Relaxed structures: Zn3GeO4

One point defect at a time was put into Zn3GeO4: Ge vacancy; Zn vacancy (3-fold site). The perfect cell has 32 atoms. Its lattice was held, and the atoms relaxed.

Zn3GeO4 (R3m), relaxed in LDA (SIESTA):
{"group": "R3m", "cell": {"a": 3.317, "c": 29.938}, "sites": [["Ge", "3a", 0, 0, 0.1521], ["O", "3a", 0, 0, 0.085], ["O", "3a", 0, 0, 0.335], ["O", "3a", 0, 0, 0.4728], ["O", "3a", 0, 0, 0.5859], ["Zn", "3a", 0, 0, 0.2342], ["Zn", "3a", 0, 0, 0.4007], ["Zn", "3a", 0, 0, 0.6512]]}

A neutral Ge vacancy in Zn3GeO4 (R3m), 32-atom cell, relaxed in rev-vdW-DF2 (VASP):
31
Lattice="5.7606 -3.3691 -0.9324 5.7606 3.3691 -0.9324 -2.2056 0 10.7214" pbc="T T T"
Ge 8.192 1.815 -1.315
O 7.401 -0.257 -0.877
Ge 8.298 -1.754 -0.783
Ge 5.208 0.088 -0.836
O 4.279 -1.445 -0.386
O 1.602 0.186 -0.243
O 5.633 0.152 1.085
Zn 7.61 0.06 1.399
O 2.639 -1.636 1.571
Zn 4.738 -1.656 1.69
O 2.858 1.602 1.951
Zn 4.9 1.759 1.975
Zn 1.798 -0.082 2.467
O -0.083 0.062 2.516
O 7.984 0.002 3.382
Zn 10.012 0.001 3.528
O 5.085 -1.647 3.849
Zn 7.088 -1.717 3.994
O 5.147 1.651 3.989
Zn 7.129 1.672 4.164
O 2.263 -0.043 4.447
Zn 4.234 -0.004 4.564
Zn 8.495 -0.048 6.285
Zn 5.625 -1.77 6.641
O 4.619 -0.097 6.554
O 1.724 1.65 6.954
Zn 5.617 1.589 7.001
O 1.726 -1.742 7.083
O -1.188 -0.052 7.439
Zn 2.821 -0.041 7.453
O 1.864 1.654 10.027

A neutral Zn vacancy (3-fold site) in Zn3GeO4 (R3m), 32-atom cell, relaxed in rev-vdW-DF2 (VASP):
{"group": "R3", "cell": {"a": 6.738, "c": 30.694}, "sites": [["Ge", "3a", 0, 0, 0.473], ["Ge", "9b", 0.172, 0.8278, 0.7948], ["O", "3a", 0, 0, 0.0325], ["O", "3a", 0, 0, 0.1376], ["O", "3a", 0, 0, 0.2736], ["O", "3a", 0, 0, 0.5331], ["O", "9b", 0.0155, 0.5104, 0.5254], ["O", "9b", 0.1671, 0.3857, 0.1252], ["O", "9b", 0.1671, 0.3454, 0.3617], ["O", "9b", 0.1682, 0.8299, 0.613], ["Zn", "3a", 0, 0, 0.2099], ["Zn", "3a", 0, 0, 0.9672], ["Zn", "9b", 0.0119, 0.5046, 0.9664], ["Zn", "9b", 0.0124, 0.5125, 0.3755], ["Zn", "9b", 0.1707, 0.3454, 0.5504]]}

A neutral Zn vacancy (3-fold site) in Zn3GeO4 (R3m), 32-atom cell, relaxed in LDA (SIESTA):
{"group": "R3", "cell": {"a": 6.633, "c": 29.938}, "sites": [["Ge", "3a", 0, 0, 0.4712], ["Ge", "9b", 0.1641, 0.8255, 0.7943], ["O", "3a", 0, 0, 0.0331], ["O", "3a", 0, 0, 0.1388], ["O", "3a", 0, 0, 0.2737], ["O", "3a", 0, 0, 0.5332], ["O", "9b", 0.0163, 0.5111, 0.5269], ["O", "9b", 0.1683, 0.3371, 0.6142], ["O", "9b", 0.1691, 0.34, 0.3625], ["O", "9b", 0.1784, 0.3805, 0.1235], ["Zn", "3a", 0, 0, 0.2092], ["Zn", "3a", 0, 0, 0.9672], ["Zn", "9b", 0.0132, 0.5075, 0.3742], ["Zn", "9b", 0.0135, 0.5069, 0.9663], ["Zn", "9b", 0.1689, 0.3437, 0.5506]]}
